Relaxed structures: Mn5Fe2Ni7

Biaxial strain was applied to Mn5Fe2Ni7 in the (001) plane. Positive strain is tensile. The atoms and the rest of the lattice relaxed, so that the only stress is the imposed one.

Mn5Fe2Ni7 (P4/mmm), spin-polarized, unstable to distortion according to a learned potential, relaxed in r2SCAN:
{"group": "P4/mmm", "cell": {"a": 2.938, "c": 19.765}, "sites": [["Fe", "2g", 0, 0, 0.4339], ["Mn", "1a", 0, 0, 0], ["Mn", "2g", 0, 0, 0.1466], ["Mn", "2g", 0, 0, 0.293], ["Ni", "1d", 0.5, 0.5, 0.5], ["Ni", "2h", 0.5, 0.5, 0.0733], ["Ni", "2h", 0.5, 0.5, 0.22], ["Ni", "2h", 0.5, 0.5, 0.3669]]}

Mn5Fe2Ni7 (P4/mmm), +1.2% biaxial strain in the (001) plane, spin-polarized, relaxed in PBEsol:
{"group": "P4/mmm", "cell": {"a": 2.959, "c": 18.731}, "sites": [["Fe", "2g", 0, 0, 0.435], ["Mn", "1a", 0, 0, 0], ["Mn", "2g", 0, 0, 0.1468], ["Mn", "2g", 0, 0, 0.2933], ["Ni", "1d", 0.5, 0.5, 0.5], ["Ni", "2h", 0.5, 0.5, 0.0733], ["Ni", "2h", 0.5, 0.5, 0.2199], ["Ni", "2h", 0.5, 0.5, 0.3653]]}

Mn5Fe2Ni7 (P4/mmm), +1.2% biaxial strain in the (001) plane, spin-polarized, relaxed in r2SCAN:
{"group": "P4/mmm", "cell": {"a": 2.987, "c": 19.395}, "sites": [["Fe", "2g", 0, 0, 0.4359], ["Mn", "1a", 0, 0, 0], ["Mn", "2g", 0, 0, 0.1474], ["Mn", "2g", 0, 0, 0.2946], ["Ni", "1d", 0.5, 0.5, 0.5], ["Ni", "2h", 0.5, 0.5, 0.0737], ["Ni", "2h", 0.5, 0.5, 0.2209], ["Ni", "2h", 0.5, 0.5, 0.3672]]}

Mn5Fe2Ni7 (P4/mmm), +2.4% biaxial strain in the (001) plane, spin-polarized, relaxed in PBEsol:
{"group": "P4/mmm", "cell": {"a": 2.994, "c": 18.526}, "sites": [["Fe", "2g", 0, 0, 0.4351], ["Mn", "1a", 0, 0, 0], ["Mn", "2g", 0, 0, 0.1469], ["Mn", "2g", 0, 0, 0.2935], ["Ni", "1d", 0.5, 0.5, 0.5], ["Ni", "2h", 0.5, 0.5, 0.0733], ["Ni", "2h", 0.5, 0.5, 0.2199], ["Ni", "2h", 0.5, 0.5, 0.3651]]}

Mn5Fe2Ni7 (P4/mmm), +2.4% biaxial strain in the (001) plane, spin-polarized, relaxed in r2SCAN:
{"group": "P4/mmm", "cell": {"a": 3.022, "c": 19.215}, "sites": [["Fe", "2g", 0, 0, 0.4359], ["Mn", "1a", 0, 0, 0], ["Mn", "2g", 0, 0, 0.1473], ["Mn", "2g", 0, 0, 0.2945], ["Ni", "1d", 0.5, 0.5, 0.5], ["Ni", "2h", 0.5, 0.5, 0.0736], ["Ni", "2h", 0.5, 0.5, 0.2209], ["Ni", "2h", 0.5, 0.5, 0.367]]}

Mn5Fe2Ni7 (P4/mmm), +3.6% biaxial strain in the (001) plane, spin-polarized, relaxed in PBEsol:
{"group": "P4/mmm", "cell": {"a": 3.029, "c": 18.366}, "sites": [["Fe", "2g", 0, 0, 0.435], ["Mn", "1a", 0, 0, 0], ["Mn", "2g", 0, 0, 0.1469], ["Mn", "2g", 0, 0, 0.2935], ["Ni", "1d", 0.5, 0.5, 0.5], ["Ni", "2h", 0.5, 0.5, 0.0733], ["Ni", "2h", 0.5, 0.5, 0.2198], ["Ni", "2h", 0.5, 0.5, 0.3649]]}

Mn5Fe2Ni7 (P4/mmm), +3.6% biaxial strain in the (001) plane, spin-polarized, relaxed in r2SCAN:
{"group": "P4/mmm", "cell": {"a": 3.057, "c": 19.024}, "sites": [["Fe", "2g", 0, 0, 0.4357], ["Mn", "1a", 0, 0, 0], ["Mn", "2g", 0, 0, 0.1472], ["Mn", "2g", 0, 0, 0.2944], ["Ni", "1d", 0.5, 0.5, 0.5], ["Ni", "2h", 0.5, 0.5, 0.0736], ["Ni", "2h", 0.5, 0.5, 0.2208], ["Ni", "2h", 0.5, 0.5, 0.3668]]}

Mn5Fe2Ni7 (P4/mmm), +3.6% biaxial strain in the (001) plane, other dimensions held, spin-polarized, relaxed in PBEsol:
{"group": "P4/mmm", "cell": {"a": 3.029, "c": 18.983}, "sites": [["Fe", "2g", 0, 0, 0.4357], ["Mn", "1a", 0, 0, 0], ["Mn", "2g", 0, 0, 0.1471], ["Mn", "2g", 0, 0, 0.2939], ["Ni", "1d", 0.5, 0.5, 0.5], ["Ni", "2h", 0.5, 0.5, 0.0735], ["Ni", "2h", 0.5, 0.5, 0.2204], ["Ni", "2h", 0.5, 0.5, 0.3662]]}

Mn5Fe2Ni7 (P4/mmm), +3.6% biaxial strain in the (001) plane, other dimensions held, spin-polarized, relaxed in r2SCAN:
{"group": "P4/mmm", "cell": {"a": 3.057, "c": 19.587}, "sites": [["Fe", "2g", 0, 0, 0.4365], ["Mn", "1a", 0, 0, 0], ["Mn", "2g", 0, 0, 0.1477], ["Mn", "2g", 0, 0, 0.2952], ["Ni", "1d", 0.5, 0.5, 0.5], ["Ni", "2h", 0.5, 0.5, 0.0738], ["Ni", "2h", 0.5, 0.5, 0.2215], ["Ni", "2h", 0.5, 0.5, 0.368]]}
